Tetragonal YCrPd6 from first principles

YCrPd6 was built from YCrPt6 (P4/mmm) by replacing Pt by Pd.

PBEsol: plane-wave DFT (VASP), gave the structure
HSE06: hybrid DFT (our DFT code), at the PBEsol geometry
PET-OMat-S: machine-learned potential, relaxed for itself

Computing times, on virtual CPUs of a shared AMD EPYC server
Method | k-points | One run
PBEsol (VASP) | 10×10×5 | not given
r2SCAN (our DFT code) | 10×10×5 | 92 s on 1 CPU
HSE06 (our DFT code) | 8×8×4 | 88 s on 12 CPUs
HSE12s (our DFT code) | 8×8×4 | 76 s on 12 CPUs
PET-OMat-S | n/a | under 1 s on 1 CPU
PBEsol+DMFT (w2dynamics) | 10×10×6 | not given
One run is the wall time to compute the 8-atom cell from scratch, at fixed geometry with those k-points, plus any analysis of its bands, orbitals and charges, which differs between methods. DMFT's k-points and times are for primitive cells, which can have fewer atoms, and one run covers its bands and all the iterations of its loop.

The anisotropy is the energy with the spins across an axis, as a mean over such directions, less that with them along it. Here that axis is the crystal's main axis of symmetry. It is the spin-orbit part alone, with no dipolar or shape energy, for a perfectly ordered crystal at 0 K, from the magnetic force theorem on a finer k-mesh than the one listed (in the first method, 16×16×8). In tests on 17 metals, PBEsol gave the measured sign for 16, but came within a factor of two for only 10. HSE06 tends to make a metal's bands too wide and its moments too large, so a GGA is often nearer to measurement. Bulk YCrPd6 was computed with parallel spins. At its relaxed geometry under PBEsol, one antiparallel start ends about 70 meV per magnetic atom lower, so the moment, gap and stability given are not the ground state's.

The crystal is tetragonal, P4/mmm (No. 123), with a = 3.964 Å, c = 7.864 Å. Its sites are Cr 1b (0, 0, 1/2); Y 1a (0, 0, 0); Pd 1c (1/2, 1/2, 0), 1d (1/2, 1/2, 1/2), 4i (0, 1/2, 0.266).

Formation energy (eV/atom): PBEsol gives −0.421, PET-OMat-S gives −0.455
Spin moment per atom (μB): PBEsol gives 0.33, HSE06 gives 0.44
Volume per atom (Å³): PBEsol gives 15.44, PET-OMat-S gives 16.23
Magnetocrystalline anisotropy (positive for an easy axis), in meV/atom: PBEsol gives −0.002

It has no band gap in PBEsol, and the states at the Fermi level are mainly Pd d and Cr d. It has none in HSE06 or HSE12s either. Dynamical mean-field theory (PBEsol+DMFT in w2dynamics; U = 4.5 eV and J = 0.7 eV on Cr d; U = 5.1 eV and J = 0.7 eV on Pd d) describes the paramagnet at 600 K. Such results depend on U and J. The paramagnet is a metal whose carriers scatter off the localised d electrons of Cr, so no mass enhancement is given. It has unscreened d moments of up to 4.1 μB.

At 0 K, PBEsol in our DFT code finds no imaginary vibration at the zone centre.